Computed properties of HfGeSi2O8 (P2221)

HfGeSi2O8 was modelled from SnSiO4 (I-4m2; itself made from SnO2 by substitution) by replacing Sn by Hf, then replacing 50% of the Hf by Ge in an ordered pattern, then rearranging the Si and Hf atoms into a pattern of space group P2221.

The geometry is from r2SCAN (VASP, 520 eV cutoff) under symmetry constraints. Single-point runs followed with the hybrid HSE06@PBE (GPAW). Values from PBEsol (VASP) follow a separate relaxation.

Computing times, on virtual CPUs of a shared server
Method | k-points | One run
r2SCAN (VASP) | 4×4×3 | not given
r2SCAN (GPAW) | 4×4×3 | 11 min on 8 CPUs
PBEsol (VASP) | 4×4×3 | not given
LAK (VASP) | 4×4×3 | not given
HSE06@PBE (GPAW) | 3×3×2 | 2.8 min on 6 CPUs
One run is the wall time to compute the 24-atom cell from scratch, at fixed geometry with those k-points, plus any analysis of its bands, orbitals and charges, which differs between methods.

data_HfGeSi2O8
_symmetry_space_group_name_H-M 'P2221'
_symmetry_Int_Tables_number 17
_cell_length_a 5.162
_cell_length_b 9.308
_cell_length_c 5.158
_cell_angle_alpha 90
_cell_angle_beta 90
_cell_angle_gamma 90
loop_
_atom_site_label
_atom_site_fract_x
_atom_site_fract_y
_atom_site_fract_z
O1 0.2552 0.7338 0.0064
O2 0.2594 0.1871 0.5048
O3 0 0.426 0.25
O4 0 0.0278 0.25
O5 0.5 0.583 0.25
O6 0.5 0.0349 0.75
Si1 0.7445 0 0
Hf1 0.254 0.5 0
Ge1 0 0.2243 0.25
Si2 0.5 0.2241 0.75

At 0 K, the machine-learned potential MACE-MPA-0 finds it unstable, with imaginary vibration at the zone centre (down to 62i cm⁻¹). In r2SCAN another ordering, of space group P1, lies 81 meV/atom lower.

Band gap (eV): r2SCAN gives 4.36, HSE06@PBE gives 5.54, PBEsol gives 3.56
Formation energy (eV/atom): r2SCAN gives −2.744, PBEsol gives −2.633
Volume per atom (Å³): r2SCAN gives 10.33, PBEsol gives 10.40
Harmonic-mean electron mass (m_e): r2SCAN gives 0.459, PBEsol gives 0.434

In r2SCAN the gap is direct in this ordered cell; the valence edge is mainly O p; the conduction edge is mainly O s and Ge s.